Computed properties of YCu3P2 (P-3m1)

The starting structure is a calculated one from the Open Quantum Materials Database.

The geometry is from r2SCAN (our DFT code, 500 eV cutoff) under symmetry constraints. Values from PBEsol (Quantum ESPRESSO), the machine-learned potential PET-MAD-S 1.6 and LDA (VASP) follow a separate relaxation.

Computing times, on virtual CPUs of a shared AMD EPYC server
Method | k-points | One run
r2SCAN (our DFT code) | 10×10×5 | 37 s on 1 CPU
r2SCAN (VASP) | 10×10×5 | not given
PBEsol (Quantum ESPRESSO) | 10×10×5 | not given
LDA (VASP) | 10×10×5 | not given
SCAN+rVV10 (VASP) | 10×10×5 | not given
SCAN (GPAW) | 10×10×5 | not given
HSE06 (our DFT code) | 10×10×5 | 43 s on 6 CPUs
PET-MAD-S 1.6 | n/a | under 1 s on 1 CPU
One run is the wall time to compute the 6-atom cell from scratch, at fixed geometry with those k-points, plus any analysis of its bands, orbitals and charges, which differs between methods.

The formation energy's elemental references include orthorhombic P. The density of states is a broadened average over interpolated bands, and can be 20% or more from the value at the Fermi level itself.

The crystal is trigonal (P-3m1). Its primitive cell in extended XYZ format, in Å:
6
Lattice="3.9537 0 0 -1.9768 3.424 0 0 0 6.5954" pbc="T T T"
P 0 2.283 4.888
P 1.977 1.141 1.707
Cu 0 0 3.298
Cu 0 2.283 2.236
Cu 1.977 1.141 4.359
Y 0 0 0

Formation energy (eV/atom): r2SCAN gives −0.655, PBEsol gives −0.625, PET-MAD-S 1.6 gives −0.667, LDA gives −0.641
Volume per atom (Å³): r2SCAN gives 14.88, PBEsol gives 14.40, PET-MAD-S 1.6 gives 14.84, LDA gives 14.09
Density of states within 0.4 eV of E_F (states/eV per atom): r2SCAN gives 0.08, PBEsol gives 0.11, LDA gives 0.11

It has no band gap in r2SCAN, and the states at the Fermi level are mainly P p and Cu d. It has none in HSE06 either.

At 0 K, PET-MAD-S 1.6 finds almost no stiffness against one strain.